Crystal record: Mg6InBi5 (P-1)

The starting structure is a calculated one from the Alexandria database (agm006131258).

How was it computed?
The DFT code relaxed the cell in PBEsol, with the DFT code's soft PAW datasets, plane waves to 420 eV, Gaussian smearing of 0.1 eV. That geometry also served for the hybrid HSE06. A copy was also relaxed with the machine-learned potential PET-MAD-S 1.6 and r2SCAN.

Computing times, on virtual CPUs of a shared AMD EPYC server
Method | k-points | One run
PBEsol | 6×5×5 | 2.2 min on 1 CPU
r2SCAN | 6×5×5 | 72 s on 2 CPUs
HSE06 | 6×5×5 | 2.9 min on 8 CPUs
PET-MAD-S 1.6 | n/a | under 1 s on 1 CPU
One run is the wall time to compute the 12-atom cell from scratch, at fixed geometry with those k-points, plus any analysis of its bands, orbitals and charges, which differs between methods.

HSE06 tends to make a metal's bands too wide and its moments too large, so a GGA is often nearer to measurement. The density of states is a broadened average over interpolated bands, and can be 20% or more from the value at the Fermi level itself.

What does the calculation predict?
Property | PBEsol | HSE06 | PET-MAD-S 1.6 | r2SCAN
Formation energy (eV/atom) | −0.129 | n/a | −0.148 | −0.140
Volume per atom (Å³) | 26.84 | n/a | 27.58 | 27.48
Bulk modulus (GPa) | 41 | n/a | 39 | n/a
Density of states within 0.4 eV of E_F (states/eV per atom) | 0.38 | 0.30 | n/a | 0.34
Shear modulus (GPa) | 13 | n/a | 13 | n/a
Debye temperature from elasticity (K) | 154 | n/a | 155 | n/a
Highest phonon at Γ (cm⁻¹) | 237 | n/a | 236 | n/a

It has no band gap in PBEsol, and the states at the Fermi level are mainly Bi p. It has none in HSE06 either.

What is known of its stability?
At 0 K, PBEsol finds no imaginary vibration at the zone centre, though PET-MAD-S 1.6 finds a vibration that is very soft or unstable.

Where are the atoms?
The crystal is triclinic, P-1 (No. 2), with a = 6.688 Å, b = 6.721 Å, c = 7.812 Å, α = 87.7°, β = 70.4°, γ = 77.0°. Its sites are Mg 2i (0.086, 0.317, 0.722), 2i (0.317, 0.944, 0.205), 2i (0.478, 0.416, 0.312); In 1a (0, 0, 0); Bi 1f (1/2, 0, 1/2), 2i (0.126, 0.733, 0.570), 2i (0.298, 0.363, 0.022).